Relaxed structures: TaWMoS6

In TaWMoS6, every Mo atom was replaced by Ti, Zr or Pt. Each began in the structure of TaWMoS6, and the atoms and the lattice relaxed within its symmetry.

TaWTiS6 (Cm), relaxed in rev-vdW-DF2 (VASP):
{"group": "Cm", "cell": {"a": 12.218, "b": 3.258, "c": 9.677, "beta": 119.39}, "sites": [["S", "2a", 0.1063, 0, 0.4775], ["S", "2a", 0.1665, 0.5, 0.0839], ["S", "2a", 0.2731, 0.5, 0.8031], ["S", "2a", 0.3394, 0, 0.4176], ["S", "2a", 0.4438, 0, 0.1419], ["S", "2a", 0.4988, 0.5, 0.745], ["Ta", "2a", 0.1699, 0.5, 0.3411], ["Ti", "2a", 0.4964, 0.5, 0.9946], ["W", "2a", 0.331, 0, 0.664]]}

TaWZrS6 (Cm), relaxed in rev-vdW-DF2 (VASP):
{"group": "Cm", "cell": {"a": 12.297, "b": 3.324, "c": 9.856, "beta": 118.68}, "sites": [["S", "2a", 0.0071, 0, 0.2665], ["S", "2a", 0.0533, 0.5, 0.8445], ["S", "2a", 0.1618, 0.5, 0.5819], ["S", "2a", 0.2336, 0, 0.2086], ["S", "2a", 0.3234, 0, 0.9051], ["S", "2a", 0.3926, 0.5, 0.5242], ["Ta", "2a", 0.3276, 0, 0.655], ["W", "2a", 0.1723, 0.5, 0.3418], ["Zr", "2a", 0.0031, 0, 0.0038]]}

TaWPtS6 (Cm), relaxed in rev-vdW-DF2 (VASP):
{"group": "Cm", "cell": {"a": 11.906, "b": 3.352, "c": 10.216, "beta": 123.04}, "sites": [["Pt", "2a", 0.0789, 0, 0.0645], ["S", "2a", 0.0746, 0, 0.4146], ["S", "2a", 0.2026, 0.5, 0.7413], ["S", "2a", 0.2407, 0.5, 0.1339], ["S", "2a", 0.3586, 0, 0.4707], ["S", "2a", 0.4492, 0, 0.0819], ["S", "2a", 0.4729, 0.5, 0.7778], ["Ta", "2a", 0.1758, 0.5, 0.3286], ["W", "2a", 0.2902, 0, 0.6554]]}
